Relaxed structures: HfSnS2Se2

In HfSnS2Se2, one Se atom in 8 (next to 3 Sn) was replaced by As or Te. All runs used one cell of 24 atoms, in which the atoms and the lattice relaxed.

HfSnS2Se2 (P3m1), relaxed in r2SCAN+rVV10:
{"group": "P3m1", "cell": {"a": 3.717, "c": 12.265}, "sites": [["Hf", "1b", "1/3", "2/3", 0.3793], ["S", "1a", 0, 0, 0.4916], ["S", "1a", 0, 0, 0.9991], ["Se", "1b", "1/3", "2/3", 0.7499], ["Se", "1c", "2/3", "1/3", 0.2495], ["Sn", "1c", "2/3", "1/3", 0.8805]]}

As substituting for Se (next to 3 Sn) in HfSnS2Se2 (P3m1), 1 in 8, relaxed in r2SCAN+D3(BJ):
{"group": "P3m1", "cell": {"a": 7.392, "c": 12.369}, "sites": [["As", "1a", 0, 0, 0.2565], ["Hf", "1a", 0, 0, 0.6218], ["Hf", "3d", 0.5001, 0.0001, 0.621], ["S", "1b", "1/3", "2/3", 0.0043], ["S", "1b", "1/3", "2/3", 0.5088], ["S", "3d", 0.3329, 0.1665, 0.5092], ["S", "3d", 0.3382, 0.1691, 0.9976], ["Se", "1c", "2/3", "1/3", 0.75], ["Se", "3d", 0.1669, 0.3337, 0.7506], ["Se", "3d", 0.5005, 0.001, 0.2508], ["Sn", "1c", "2/3", "1/3", 0.1184], ["Sn", "3d", 0.1636, 0.3273, 0.1176]]}

As substituting for Se (next to 3 Sn) in HfSnS2Se2 (P3m1), 1 in 8, relaxed in rVV10:
{"group": "P3m1", "cell": {"a": 7.513, "c": 12.309}, "sites": [["As", "1a", 0, 0, 0.2605], ["Hf", "1a", 0, 0, 0.6216], ["Hf", "3d", 0.5001, 0.0002, 0.6203], ["S", "1b", "1/3", "2/3", 0.0002], ["S", "1b", "1/3", "2/3", 0.5073], ["S", "3d", 0.3327, 0.1663, 0.5077], ["S", "3d", 0.339, 0.1695, 0.9934], ["Se", "1c", "2/3", "1/3", 0.752], ["Se", "3d", 0.1669, 0.3339, 0.7529], ["Se", "3d", 0.5001, 0.0003, 0.2554], ["Sn", "1c", "2/3", "1/3", 0.1188], ["Sn", "3d", 0.1636, 0.3272, 0.1168]]}

As substituting for Se (next to 3 Sn) in HfSnS2Se2 (P3m1), 1 in 8, relaxed in r2SCAN+rVV10:
{"group": "P3m1", "cell": {"a": 7.394, "c": 12.387}, "sites": [["As", "1a", 0, 0, 0.2565], ["Hf", "1a", 0, 0, 0.6219], ["Hf", "3d", 0.5001, 0.0001, 0.6211], ["S", "1b", "1/3", "2/3", 0.0041], ["S", "1b", "1/3", "2/3", 0.509], ["S", "3d", 0.3329, 0.1665, 0.5094], ["S", "3d", 0.3383, 0.1691, 0.9975], ["Se", "1c", "2/3", "1/3", 0.75], ["Se", "3d", 0.1669, 0.3337, 0.7506], ["Se", "3d", 0.5005, 0.0009, 0.2507], ["Sn", "1c", "2/3", "1/3", 0.1185], ["Sn", "3d", 0.1637, 0.3273, 0.1175]]}

Te substituting for Se (next to 3 Sn) in HfSnS2Se2 (P3m1), 1 in 8, relaxed in r2SCAN+D3(BJ):
{"group": "P3m1", "cell": {"a": 7.468, "c": 12.374}, "sites": [["Hf", "1a", 0, 0, 0.6242], ["Hf", "3d", 0.5, 0, 0.6227], ["S", "1b", "1/3", "2/3", 0.5119], ["S", "1b", "1/3", "2/3", 0.9981], ["S", "3d", 0.3333, 0.1666, 0.5126], ["S", "3d", 0.3339, 0.167, 0.9986], ["Se", "1c", "2/3", "1/3", 0.7507], ["Se", "3d", 0.0015, 0.5007, 0.2444], ["Se", "3d", 0.1669, 0.3338, 0.751], ["Sn", "1c", "2/3", "1/3", 0.1166], ["Sn", "3d", 0.1674, 0.3348, 0.1153], ["Te", "1a", 0, 0, 0.2649]]}

Te substituting for Se (next to 3 Sn) in HfSnS2Se2 (P3m1), 1 in 8, relaxed in rVV10:
{"group": "P3m1", "cell": {"a": 7.589, "c": 12.296}, "sites": [["Hf", "1a", 0, 0, 0.6245], ["Hf", "3d", 0.5001, 0.0002, 0.6217], ["S", "1b", "1/3", "2/3", 0.5101], ["S", "1b", "1/3", "2/3", 0.9939], ["S", "3d", 0.3331, 0.1666, 0.511], ["S", "3d", 0.3346, 0.1673, 0.9944], ["Se", "1c", "2/3", "1/3", 0.7528], ["Se", "3d", 0.0022, 0.5011, 0.2488], ["Se", "3d", 0.167, 0.3341, 0.7534], ["Sn", "1c", "2/3", "1/3", 0.1173], ["Sn", "3d", 0.1673, 0.3347, 0.1148], ["Te", "1a", 0, 0, 0.2691]]}

Te substituting for Se (next to 3 Sn) in HfSnS2Se2 (P3m1), 1 in 8, relaxed in r2SCAN+rVV10:
{"group": "P3m1", "cell": {"a": 7.469, "c": 12.391}, "sites": [["Hf", "1a", 0, 0, 0.6243], ["Hf", "3d", 0.5, 0, 0.6227], ["S", "1b", "1/3", "2/3", 0.5119], ["S", "1b", "1/3", "2/3", 0.998], ["S", "3d", 0.3332, 0.1666, 0.5126], ["S", "3d", 0.334, 0.167, 0.9985], ["Se", "1c", "2/3", "1/3", 0.7507], ["Se", "3d", 0.0016, 0.5008, 0.2444], ["Se", "3d", 0.1669, 0.3338, 0.751], ["Sn", "1c", "2/3", "1/3", 0.1167], ["Sn", "3d", 0.1674, 0.3348, 0.1152], ["Te", "1a", 0, 0, 0.2649]]}
